Relaxed structures: La4ZnAl2

Films of La4ZnAl2 with (10-11) faces were cut to different thicknesses. Each has the bulk's composition, and bare surfaces. Indices refer to the conventional cell of the ordered crystal (R-3m). The in-plane lattice was held at the bulk's, and all atoms relaxed.

La4ZnAl2 (R-3m), relaxed in PBEsol:
{"group": "R-3m", "cell": {"a": 5.245, "c": 25.309}, "sites": [["Al", "6c", 0, 0, 0.253], ["La", "6c", 0, 0, 0.1276], ["La", "6c", 0, 0, 0.3793], ["Zn", "3a", 0, 0, 0]]}

La4ZnAl2 (R-3m), relaxed in r2SCAN+SOC:
{"group": "R-3m", "cell": {"a": 5.342, "c": 25.894}, "sites": [["Al", "6c", 0, 0, 0.2516], ["La", "6c", 0, 0, 0.1267], ["La", "6c", 0, 0, 0.3779], ["Zn", "3a", 0, 0, 0]]}

The (10-11) surface of La4ZnAl2 (R-3m), 4.5 Å film, relaxed in r2SCAN:
7
Lattice="9.1649 0.0112 0 -1.563 5.1081 0 0 0 16.3923" pbc="T T F"
La 0.866 0.265 6.532
La 2.921 3.687 7.069
Al 5.863 4.587 7.932
Zn 0.003 2.794 8.196
Al 3.309 1.012 8.461
La 6.251 1.913 9.323
La 0.704 0.215 9.86

The (10-11) surface of La4ZnAl2 (R-3m), 4.5 Å film, relaxed in PBEsol:
7
Lattice="8.9632 0 0 -1.5347 5.0156 0 0 0 16.3923" pbc="T T F"
La 0.846 0.259 6.574
La 2.812 3.603 6.981
Al 5.646 4.47 7.957
Zn 0 2.743 8.196
Al 3.317 1.015 8.435
La 6.151 1.882 9.411
La 0.688 0.211 9.819

The (10-11) surface of La4ZnAl2 (R-3m), 8.9 Å film, relaxed in r2SCAN:
14
Lattice="9.1649 0.0112 0 -1.563 5.1081 0 0 0 20.8634" pbc="T T F"
La 1.723 0.527 6.678
Al 6.411 4.755 7.15
Zn 0.057 2.811 7.932
La 3.425 3.841 8.096
La 6.242 1.91 8.527
Al 3.194 0.977 9.351
La 0.065 0.02 10.021
La 1.508 3.254 10.843
Al 7.544 2.308 11.513
La 4.496 1.376 12.337
La 5.75 4.553 12.767
Zn 1.516 0.464 12.931
Al 2.764 3.639 13.714
La -0.15 2.747 14.186

The (10-11) surface of La4ZnAl2 (R-3m), 8.9 Å film, relaxed in PBEsol:
14
Lattice="8.9632 0 0 -1.5347 5.0156 0 0 0 20.8634" pbc="T T F"
La 1.787 0.547 6.726
Al 6.295 4.669 7.123
Zn 0.063 2.762 8.016
La 3.367 3.773 8.176
La 6.073 1.858 8.534
Al 3.114 0.953 9.427
La 0.056 0.017 9.95
La 1.478 3.195 10.913
Al 7.384 2.259 11.436
La 4.425 1.354 12.329
La 5.596 4.455 12.687
Zn 1.472 0.45 12.848
Al 2.668 3.559 13.741
La -0.252 2.665 14.138

The (10-11) surface of La4ZnAl2 (R-3m), 13.4 Å film, relaxed in r2SCAN:
21
Lattice="9.1649 0.0112 0 -1.563 5.1081 0 0 0 25.3345" pbc="T T F"
La 1.608 0.492 6.559
Al 6.312 4.725 7.015
La 3.282 3.797 7.893
Zn 0.112 2.827 7.962
La 6.253 1.913 8.462
Al 3.142 0.961 9.242
La 7.589 5.115 9.882
La 1.606 3.285 10.943
Al 7.702 2.357 11.54
La 4.672 1.43 12.031
Zn 1.57 0.48 12.667
La 6.07 4.65 13.303
Al 3.039 3.723 13.795
La -0.029 2.784 14.391
La 3.153 0.965 15.452
Al 7.6 5.119 16.092
La 4.489 4.167 16.872
La 7.459 2.282 17.441
Zn 1.465 3.241 17.373
Al 4.429 1.355 18.319
La 1.531 0.469 18.775

The (10-11) surface of La4ZnAl2 (R-3m), 13.4 Å film, relaxed in PBEsol:
21
Lattice="8.9632 0 0 -1.5347 5.0156 0 0 0 25.3345" pbc="T T F"
La 1.636 0.501 6.681
Al 6.179 4.633 7.087
La 3.208 3.724 8.002
Zn 0.069 2.764 8.089
La 6.062 1.855 8.598
Al 3.037 0.929 9.368
La 7.374 4.999 9.93
La 1.59 3.229 10.981
Al 7.558 2.313 11.543
La 4.601 1.408 12.106
Zn 1.535 0.47 12.667
La 5.897 4.547 13.229
Al 2.94 3.642 13.792
La -0.055 2.726 14.354
La 3.124 0.956 15.405
Al 0.032 0.01 15.966
La 4.436 4.1 16.736
Zn 1.466 3.191 17.246
La 7.29 2.231 17.333
Al 4.319 1.321 18.248
La 1.434 0.439 18.653

The (10-11) surface of La4ZnAl2 (R-3m), 13.4 Å film, relaxed in r2SCAN+SOC:
21
Lattice="9.1665 0.0118 0 -1.5629 5.1077 0 0 0 25.3345" pbc="T T F"
La 1.598 0.489 6.557
Al 6.308 4.723 7.019
La 3.275 3.795 7.876
Zn 0.11 2.827 7.961
La 6.254 1.914 8.469
Al 3.139 0.96 9.236
La 7.588 5.115 9.887
La 1.603 3.283 10.945
Al 7.7 2.356 11.542
La 4.671 1.429 12.024
Zn 1.57 0.48 12.667
La 6.073 4.651 13.31
Al 3.044 3.724 13.792
La -0.025 2.785 14.39
La 3.156 0.966 15.447
Al 0.001 0 16.099
La 4.49 4.167 16.866
Zn 1.468 3.242 17.373
La 7.469 2.285 17.459
Al 4.436 1.357 18.315
La 1.543 0.472 18.778
